Relaxed structures: YTiO3

In YTiO3, one Y atom in 8 was replaced by Eu or Gd. All runs used one cell of 40 atoms, in which the atoms and the lattice relaxed.

YTiO3 (Pnma), spin-polarized, relaxed in PBEsol:
{"group": "Pnma", "cell": {"a": 5.651, "b": 7.573, "c": 5.264}, "sites": [["O", "4c", 0.045, 0.75, 0.1204], ["O", "8d", 0.1981, 0.5573, 0.6899], ["Ti", "4a", 0, 0, 0], ["Y", "4c", 0.0731, 0.25, 0.4775]]}

Eu substituting for Y in YTiO3 (Pnma), 1 in 8, spin-polarized, relaxed in PBEsol:
40
Lattice="-5.6253 0 -5.2903 5.6232 0 -5.2882 -0.001 -7.6081 -5.2893" pbc="T T T"
O -1.185 -7.227 -14.307
Eu 0.347 -5.706 -13.295
O -0.215 -5.706 -11.017
Ti 5.617 -7.607 -10.579
Ti -0.001 -3.798 -10.57
Y -2.426 -5.706 -10.454
Y 3.207 -5.706 -10.472
O 0.239 -1.903 -9.959
O -3.885 -7.235 -9.616
O 1.688 -7.172 -9.558
O -3.885 -4.178 -9.616
O 1.688 -4.24 -9.558
O 4.44 -4.185 -9.017
O -1.118 -7.207 -8.928
O -1.118 -4.205 -8.928
O -2.588 -1.906 -8.538
O 3.037 -1.898 -8.537
Y 0.383 -5.706 -8.055
Ti 2.811 -7.605 -7.947
Ti -2.828 -3.8 -7.929
Ti 2.811 -3.807 -7.947
Ti 2.796 -0.004 -7.928
Y -0.404 -1.91 -7.828
O -2.958 -5.706 -7.345
O 2.571 -5.706 -7.31
O 1.106 -3.369 -6.933
O -4.492 -3.337 -6.892
O 1.132 -0.467 -6.891
O 3.946 -3.383 -6.321
O -1.691 -3.34 -6.319
O 3.933 -0.464 -6.318
O -1.678 -0.421 -6.322
O -0.235 -5.706 -5.911
Y -3.21 -1.873 -5.393
Y 2.414 -1.931 -5.392
Ti -0.006 -3.805 -5.291
Ti 0 -0.006 -5.28
O 0.24 -1.901 -4.67
Y -0.403 -1.894 -2.539
O 1.107 -0.435 -1.644

Eu substituting for Y in YTiO3 (Pnma), 1 in 8, spin-polarized, relaxed in r2SCAN:
40
Lattice="-5.6852 0 -5.3301 5.6825 0 -5.3272 -0.0014 -7.6301 -5.3286" pbc="T T T"
O -1.181 -7.256 -14.42
Eu 0.369 -5.723 -13.42
O -0.214 -5.723 -11.117
Ti 0.004 -3.808 -10.648
Y -2.431 -5.723 -10.526
Y 3.252 -5.723 -10.537
O 0.236 -1.914 -10.016
O -3.898 -7.255 -9.687
O -3.898 -4.19 -9.687
O 1.725 -7.191 -9.623
O 1.725 -4.254 -9.623
O 4.505 -4.189 -9.09
O -1.107 -7.224 -8.994
O -1.107 -4.221 -8.994
O -2.622 -1.916 -8.618
O 3.062 -1.899 -8.616
Y 0.396 -5.723 -8.116
Ti 2.837 -7.628 -8.004
Ti -2.859 -3.816 -7.992
Ti 2.837 -3.817 -8.004
Ti 2.825 0 -7.99
Y -0.425 -1.916 -7.875
O -2.98 -5.723 -7.374
O 2.609 -5.723 -7.349
O 1.093 -3.379 -6.976
O -4.565 -3.347 -6.946
O 1.119 -0.468 -6.945
O -1.739 -3.35 -6.369
O 3.97 -3.387 -6.373
O 3.945 -0.465 -6.368
O -1.714 -0.428 -6.374
O -0.237 -5.723 -5.968
Y -3.253 -1.878 -5.444
Y 2.43 -1.937 -5.442
Ti -0.008 -3.811 -5.331
Ti 0.005 -0.007 -5.319
Ti 5.676 -0.004 -5.329
O 0.237 -1.901 -4.687
Y -0.423 -1.899 -2.547
O 1.094 -0.436 -1.647

Gd substituting for Y in YTiO3 (Pnma), 1 in 8, spin-polarized, relaxed in PBEsol:
40
Lattice="-5.6453 0 -5.2737 5.6468 0 -5.2752 0.0007 -7.5825 -5.2745" pbc="T T T"
O -1.145 -7.167 -14.215
Gd 0.404 -5.687 -13.29
O -0.239 -5.687 -11.11
Ti 0.001 -3.785 -10.546
Y -2.412 -5.687 -10.428
Y 3.234 -5.687 -10.433
O 0.253 -1.894 -9.918
O -3.925 -7.17 -9.561
O -3.925 -4.204 -9.561
O 1.701 -7.148 -9.544
O 1.701 -4.226 -9.544
O -1.116 -7.161 -8.908
O -1.116 -4.213 -8.908
O 4.501 -4.207 -8.941
O -2.577 -1.897 -8.537
O 3.069 -1.894 -8.538
Y 0.406 -5.687 -8.029
Ti -2.825 -3.788 -7.909
Ti 2.821 -3.791 -7.916
Ti 2.821 -0.003 -7.91
Y -0.414 -1.901 -7.798
O -3.025 -5.687 -7.293
O 2.574 -5.687 -7.279
O -4.523 -3.356 -6.903
O 1.117 -3.355 -6.912
O 1.123 -0.435 -6.904
O 3.95 -3.362 -6.286
O -1.703 -3.347 -6.283
O -1.696 -0.429 -6.285
O 3.943 -0.444 -6.284
O -0.245 -5.687 -5.901
Y -3.232 -1.885 -5.386
Y 2.414 -1.906 -5.387
Ti -0.001 -3.789 -5.278
Ti 0 -0.007 -5.271
O 0.252 -1.898 -4.643
Ti 2.82 0 -2.641
Y -0.414 -1.891 -2.523
O 1.117 -0.436 -1.638
Ti -0.002 -0.002 -0.003

Gd substituting for Y in YTiO3 (Pnma), 1 in 8, spin-polarized, relaxed in r2SCAN:
40
Lattice="-5.7112 0 -5.3122 5.7126 0 -5.3136 0.0007 -7.6032 -5.3129" pbc="T T T"
O -1.12 -7.183 -14.312
Gd 0.421 -5.702 -13.405
O -0.243 -5.702 -11.24
Ti 0.002 -3.795 -10.618
Y -2.424 -5.702 -10.499
Y 3.283 -5.702 -10.498
O 0.25 -1.9 -9.972
O -3.942 -7.181 -9.625
O 1.754 -7.167 -9.611
O -3.942 -4.224 -9.625
O 1.754 -4.238 -9.611
O -1.096 -7.175 -8.976
O -1.096 -4.23 -8.976
O 4.591 -4.222 -9
O -2.611 -1.902 -8.619
O 3.101 -1.9 -8.62
Y 0.426 -5.702 -8.094
Ti -2.852 -3.798 -7.969
Ti 2.852 -3.8 -7.971
Y -0.43 -1.899 -7.843
O -3.073 -5.702 -7.319
O 2.611 -5.702 -7.318
O -4.611 -3.366 -6.953
O 1.1 -3.363 -6.959
O 1.101 -0.436 -6.954
O -1.754 -3.357 -6.329
O 3.962 -3.369 -6.331
O -1.75 -0.433 -6.33
O 3.958 -0.444 -6.329
O -0.246 -5.702 -5.96
Y -3.282 -1.894 -5.437
Y 2.43 -1.907 -5.438
Ti -0.001 -3.797 -5.319
Ti 0.001 -0.006 -5.305
O 0.249 -1.902 -4.66
Ti -2.853 -0.004 -2.656
Ti 2.851 -0.002 -2.658
Y -0.431 -1.902 -2.53
O 1.099 -0.438 -1.646
Ti -0.002 -0.004 -0.006
